Relaxed structures: Mg3CdTeS3

A uniaxial stress strained Mg3CdTeS3 along [11-20]. Positive strain is tensile. Indices refer to the conventional cell of the ordered crystal (R3m). The atoms and the rest of the lattice relaxed, so that the only stress is the imposed one.

Mg3CdTeS3 (R3m), relaxed in SCAN+rVV10 (VASP):
{"group": "R3m", "cell": {"a": 8.317, "c": 10.129}, "sites": [["Cd", "3a", 0, 0, 0.9849], ["Mg", "9b", 0.1779, 0.3559, 0.339], ["S", "9b", 0.0101, 0.505, 0.2478], ["Te", "3a", 0, 0, 0.2546]]}

Mg3CdTeS3 (R3m), relaxed in LDA (CP2K):
{"group": "R3m", "cell": {"a": 8.295, "c": 10.15}, "sites": [["Cd", "3a", 0, 0, 0.9848], ["Mg", "9b", 0.1772, 0.3544, 0.3391], ["S", "9b", 0.007, 0.5035, 0.2483], ["Te", "3a", 0, 0, 0.253]]}

Mg3CdTeS3 (R3m), -1% uniaxial strain along [11-20], relaxed in r2SCAN (our DFT code):
{"group": "Cm", "cell": {"a": 8.33, "b": 8.285, "c": 5.946, "beta": 90.37}, "sites": [["Cd", "2a", 0.0133, 0, 0.011], ["Mg", "2a", 0.4831, 0, 0.0181], ["Mg", "4b", 0.2514, 0.2328, 0.483], ["S", "2a", 0.2566, 0, 0.7446], ["S", "4b", 0.0005, 0.256, 0.2573], ["Te", "2a", 0.2433, 0.5, 0.7457]]}

Mg3CdTeS3 (R3m), -1% uniaxial strain along [11-20], relaxed in PBEsol (our DFT code):
{"group": "Cm", "cell": {"a": 8.298, "b": 8.244, "c": 5.92, "beta": 90.28}, "sites": [["Cd", "2a", 0.013, 0, 0.011], ["Mg", "2a", 0.4827, 0, 0.0184], ["Mg", "4b", 0.2515, 0.2324, 0.4827], ["S", "2a", 0.2555, 0, 0.7464], ["S", "4b", 0.001, 0.2546, 0.2563], ["Te", "2a", 0.2438, 0.5, 0.7462]]}

Mg3CdTeS3 (R3m), -1% uniaxial strain along [11-20], relaxed in SCAN+rVV10 (VASP):
{"group": "Cm", "cell": {"a": 8.285, "b": 8.234, "c": 5.918, "beta": 90.47}, "sites": [["Cd", "2a", 0.0154, 0, 0.0079], ["Mg", "2a", 0.483, 0, 0.0199], ["Mg", "4b", 0.2505, 0.2331, 0.4827], ["S", "2a", 0.2584, 0, 0.744], ["S", "4b", 0.4996, 0.2439, 0.2579], ["Te", "2a", 0.243, 0.5, 0.7471]]}

Mg3CdTeS3 (R3m), -1% uniaxial strain along [11-20], relaxed in LDA (CP2K):
{"group": "Cm", "cell": {"a": 8.298, "b": 8.217, "c": 5.897, "beta": 90.12}, "sites": [["Cd", "2a", 0.0165, 0, 0.0134], ["Mg", "2a", 0.4814, 0, 0.0147], ["Mg", "4b", 0.2504, 0.2364, 0.4826], ["S", "2a", 0.2548, 0, 0.7431], ["S", "4b", 0.0003, 0.2552, 0.256], ["Te", "2a", 0.246, 0.5, 0.7514]]}

Mg3CdTeS3 (R3m), -0.5% uniaxial strain along [11-20], relaxed in r2SCAN (our DFT code):
{"group": "Cm", "cell": {"a": 8.331, "b": 8.327, "c": 5.925, "beta": 90.37}, "sites": [["Cd", "2a", 0.013, 0, 0.0118], ["Mg", "2a", 0.4834, 0, 0.0185], ["Mg", "4b", 0.2513, 0.2326, 0.4834], ["S", "2a", 0.2566, 0, 0.7445], ["S", "4b", 0.0005, 0.256, 0.2569], ["Te", "2a", 0.2434, 0.5, 0.7446]]}

Mg3CdTeS3 (R3m), -0.5% uniaxial strain along [11-20], relaxed in PBEsol (our DFT code):
{"group": "Cm", "cell": {"a": 8.299, "b": 8.286, "c": 5.9, "beta": 90.28}, "sites": [["Cd", "2a", 0.0127, 0, 0.0117], ["Mg", "2a", 0.4831, 0, 0.0189], ["Mg", "4b", 0.2515, 0.2322, 0.4831], ["S", "2a", 0.2555, 0, 0.7464], ["S", "4b", 0.0009, 0.2546, 0.2559], ["Te", "2a", 0.2439, 0.5, 0.7451]]}

Mg3CdTeS3 (R3m), -0.5% uniaxial strain along [11-20], relaxed in SCAN+rVV10 (VASP):
{"group": "Cm", "cell": {"a": 8.283, "b": 8.275, "c": 5.9, "beta": 90.46}, "sites": [["Cd", "2a", 0.0151, 0, 0.0087], ["Mg", "2a", 0.4833, 0, 0.0204], ["Mg", "4b", 0.2505, 0.2329, 0.4831], ["S", "2a", 0.2582, 0, 0.7441], ["S", "4b", 0.4997, 0.2439, 0.2573], ["Te", "2a", 0.2431, 0.5, 0.746]]}

Mg3CdTeS3 (R3m), -0.5% uniaxial strain along [11-20], relaxed in LDA (CP2K):
{"group": "Cm", "cell": {"a": 8.293, "b": 8.259, "c": 5.881, "beta": 90.07}, "sites": [["Cd", "2a", 0.0157, 0, 0.0149], ["Mg", "2a", 0.4822, 0, 0.0145], ["Mg", "4b", 0.2501, 0.2352, 0.4833], ["S", "2a", 0.2547, 0, 0.7439], ["S", "4b", 0.0003, 0.2554, 0.2555], ["Te", "2a", 0.2466, 0.5, 0.7492]]}

Mg3CdTeS3 (R3m), +0.5% uniaxial strain along [11-20], relaxed in r2SCAN (our DFT code):
{"group": "Cm", "cell": {"a": 8.333, "b": 8.411, "c": 5.884, "beta": 90.35}, "sites": [["Cd", "2a", 0.0124, 0, 0.0134], ["Mg", "2a", 0.4841, 0, 0.0193], ["Mg", "4b", 0.2513, 0.2323, 0.4841], ["S", "2a", 0.2565, 0, 0.7443], ["S", "4b", 0.0005, 0.2561, 0.2561], ["Te", "2a", 0.2437, 0.5, 0.7426]]}

Mg3CdTeS3 (R3m), +0.5% uniaxial strain along [11-20], relaxed in PBEsol (our DFT code):
{"group": "Cm", "cell": {"a": 8.3, "b": 8.369, "c": 5.857, "beta": 90.28}, "sites": [["Cd", "2a", 0.012, 0, 0.013], ["Mg", "2a", 0.4838, 0, 0.0199], ["Mg", "4b", 0.2514, 0.2318, 0.4839], ["S", "2a", 0.2555, 0, 0.7464], ["S", "4b", 0.0009, 0.2545, 0.2551], ["Te", "2a", 0.244, 0.5, 0.7428]]}

Mg3CdTeS3 (R3m), +0.5% uniaxial strain along [11-20], relaxed in SCAN+rVV10 (VASP):
{"group": "Cm", "cell": {"a": 8.292, "b": 8.358, "c": 5.846, "beta": 90.24}, "sites": [["Cd", "2a", 0.0083, 0, 0.0155], ["Mg", "2a", 0.4827, 0, 0.0178], ["Mg", "4b", 0.253, 0.2313, 0.4836], ["S", "2a", 0.2548, 0, 0.7445], ["S", "4b", 0.0026, 0.2569, 0.257], ["Te", "2a", 0.2431, 0.5, 0.741]]}

Mg3CdTeS3 (R3m), +0.5% uniaxial strain along [11-20], relaxed in LDA (CP2K):
{"group": "Cm", "cell": {"a": 8.278, "b": 8.342, "c": 5.847, "beta": 90.2}, "sites": [["Cd", "2a", 0.0129, 0, 0.0141], ["Mg", "2a", 0.4866, 0, 0.0181], ["Mg", "4b", 0.2499, 0.232, 0.4848], ["S", "2a", 0.2555, 0, 0.7471], ["S", "4b", 0.4997, 0.2455, 0.2545], ["Te", "2a", 0.2457, 0.5, 0.742]]}

Mg3CdTeS3 (R3m), +1% uniaxial strain along [11-20], relaxed in r2SCAN (our DFT code):
{"group": "Cm", "cell": {"a": 8.335, "b": 8.453, "c": 5.862, "beta": 90.35}, "sites": [["Cd", "2a", 0.012, 0, 0.0142], ["Mg", "2a", 0.4843, 0, 0.0197], ["Mg", "4b", 0.2512, 0.2322, 0.4845], ["S", "2a", 0.2564, 0, 0.7442], ["S", "4b", 0.0005, 0.2561, 0.2557], ["Te", "2a", 0.2438, 0.5, 0.7415]]}

Mg3CdTeS3 (R3m), +1% uniaxial strain along [11-20], relaxed in PBEsol (our DFT code):
{"group": "Cm", "cell": {"a": 8.301, "b": 8.411, "c": 5.835, "beta": 90.28}, "sites": [["Cd", "2a", 0.0117, 0, 0.0137], ["Mg", "2a", 0.4842, 0, 0.0205], ["Mg", "4b", 0.2514, 0.2317, 0.4842], ["S", "2a", 0.2555, 0, 0.7463], ["S", "4b", 0.0009, 0.2545, 0.2546], ["Te", "2a", 0.2441, 0.5, 0.7417]]}

Mg3CdTeS3 (R3m), +1% uniaxial strain along [11-20], relaxed in SCAN+rVV10 (VASP):
{"group": "Cm", "cell": {"a": 8.292, "b": 8.4, "c": 5.826, "beta": 90.25}, "sites": [["Cd", "2a", 0.0083, 0, 0.0156], ["Mg", "2a", 0.4833, 0, 0.0188], ["Mg", "4b", 0.2527, 0.2312, 0.484], ["S", "2a", 0.2552, 0, 0.7445], ["S", "4b", 0.0023, 0.2566, 0.2566], ["Te", "2a", 0.2431, 0.5, 0.74]]}

Mg3CdTeS3 (R3m), +1% uniaxial strain along [11-20], relaxed in LDA (CP2K):
{"group": "Cm", "cell": {"a": 8.273, "b": 8.383, "c": 5.828, "beta": 90.19}, "sites": [["Cd", "2a", 0.0126, 0, 0.0145], ["Mg", "2a", 0.4871, 0, 0.0189], ["Mg", "4b", 0.2497, 0.2316, 0.4856], ["S", "2a", 0.2557, 0, 0.7471], ["S", "4b", 0.4997, 0.2457, 0.2539], ["Te", "2a", 0.2457, 0.5, 0.7405]]}

Mg3CdTeS3 (R3m), +1% uniaxial strain along [11-20], other dimensions held, relaxed in r2SCAN (our DFT code):
{"group": "Cm", "cell": {"a": 8.333, "b": 8.453, "c": 5.905, "beta": 90.35}, "sites": [["Cd", "2a", 0.012, 0, 0.014], ["Mg", "2a", 0.4843, 0, 0.0195], ["Mg", "4b", 0.2513, 0.2322, 0.4847], ["S", "2a", 0.2564, 0, 0.7442], ["S", "4b", 0.0005, 0.2561, 0.2556], ["Te", "2a", 0.2438, 0.5, 0.7418]]}

Mg3CdTeS3 (R3m), +1% uniaxial strain along [11-20], other dimensions held, relaxed in PBEsol (our DFT code):
{"group": "Cm", "cell": {"a": 8.299, "b": 8.411, "c": 5.878, "beta": 90.28}, "sites": [["Cd", "2a", 0.0117, 0, 0.0136], ["Mg", "2a", 0.4841, 0, 0.0202], ["Mg", "4b", 0.2514, 0.2317, 0.4844], ["S", "2a", 0.2554, 0, 0.7463], ["S", "4b", 0.0009, 0.2545, 0.2545], ["Te", "2a", 0.2441, 0.5, 0.742]]}

Mg3CdTeS3 (R3m), +1% uniaxial strain along [11-20], other dimensions held, relaxed in SCAN+rVV10 (VASP):
{"group": "Cm", "cell": {"a": 8.287, "b": 8.4, "c": 5.87, "beta": 90.29}, "sites": [["Cd", "2a", 0.0083, 0, 0.0156], ["Mg", "2a", 0.4832, 0, 0.0185], ["Mg", "4b", 0.2529, 0.2312, 0.4843], ["S", "2a", 0.255, 0, 0.7443], ["S", "4b", 0.0023, 0.2566, 0.2565], ["Te", "2a", 0.2431, 0.5, 0.7402]]}

Mg3CdTeS3 (R3m), +1% uniaxial strain along [11-20], other dimensions held, relaxed in LDA (CP2K):
{"group": "Cm", "cell": {"a": 8.285, "b": 8.383, "c": 5.864, "beta": 90.15}, "sites": [["Cd", "2a", 0.0126, 0, 0.0148], ["Mg", "2a", 0.4868, 0, 0.0177], ["Mg", "4b", 0.2498, 0.2319, 0.4857], ["S", "2a", 0.2554, 0, 0.747], ["S", "4b", 0.4998, 0.2455, 0.254], ["Te", "2a", 0.2461, 0.5, 0.7413]]}
